Crystal record: Co4Ni3Pt3Cu2 (I4/mmm)

Co4Ni3Pt3Cu2 was built from Co2Pt3Cu (P4/mmm) by replacing 50% of the Pt by Ni in an ordered pattern.

Method
r2SCAN: meta-GGA DFT (our DFT code), gave the structure
HSE06: hybrid DFT (our DFT code), relaxed for itself
PBEsol: plane-wave DFT (our DFT code), relaxed for itself

Computing times, on virtual CPUs of a shared AMD EPYC server
Method | k-points | One run
r2SCAN (our DFT code) | 8×8×8 | 2.2 min on 2 CPUs
PBEsol (our DFT code) | 8×8×8 | 2.5 min on 1 CPU
mTASK (VASP) | 8×8×8 | not given
r2SCAN+rVV10 (our DFT code) | 8×8×8 | 65 s on 2 CPUs
HSE06 (our DFT code) | 8×8×8 | 1.9 min on 16 CPUs
PBEsol+DMFT (w2dynamics) | 10×10×10 | not given
One run is the wall time to compute the 12-atom cell from scratch, at fixed geometry with those k-points, plus any analysis of its bands, orbitals and charges, which differs between methods. DMFT's k-points and times are for primitive cells, which can have fewer atoms, and one run covers its bands and all the iterations of its loop.

r2SCAN tends to overstate a metal's moments. HSE06 tends to make a metal's bands too wide and its moments too large, so a GGA is often nearer to measurement. Bulk Co4Ni3Pt3Cu2 was computed with parallel spins. At its relaxed geometry under PBEsol, the lower of two antiparallel starts ends within 15 meV per magnetic atom, so the true order is left open.

Structure
data_Co4Ni3Pt3Cu2
_symmetry_space_group_name_H-M 'I4/mmm'
_symmetry_Int_Tables_number 139
_cell_length_a 3.635
_cell_length_b 3.635
_cell_length_c 21.981
_cell_angle_alpha 90
_cell_angle_beta 90
_cell_angle_gamma 90
loop_
_atom_site_label
_atom_site_fract_x
_atom_site_fract_y
_atom_site_fract_z
Co1 0 0.5 0.0839
Cu1 0 0.5 0.25
Ni1 0 0 0
Pt1 0 0 0.5
Pt2 0 0 0.166
Ni2 0 0 0.3363

Properties
Property | Method and value
Formation energy (eV/atom) | r2SCAN gives −0.102, HSE06 gives −0.282, PBEsol gives −0.064
Spin moment per atom (μB) | r2SCAN gives 0.91, HSE06 gives 1.02, PBEsol gives 0.83
Volume per atom (Å³) | r2SCAN gives 12.10, HSE06 gives 12.99, PBEsol gives 11.84
Bulk modulus (GPa) | PBEsol gives 231

It has no band gap in r2SCAN, and the states at the Fermi level are mainly Co d and Ni d. It has none in HSE06 either. Dynamical mean-field theory (PBEsol+DMFT in w2dynamics; U = 7.3 eV and J = 0.88 eV on Co d; U = 8.5 eV and J = 0.93 eV on Ni d) describes the paramagnet at 600 K. Such results depend on U and J. The paramagnet is a metal whose quasiparticles are damped, so its mass enhancement is rough. It has a mass enhancement of 2.9 and unscreened d moments of up to 1.3 μB.

Stability
At 0 K, r2SCAN finds no imaginary vibration at the zone centre. Its r2SCAN energy of mixing from Co2Pt3Cu and Co2Ni3Cu in the P4/mmm structure is −19 meV/atom.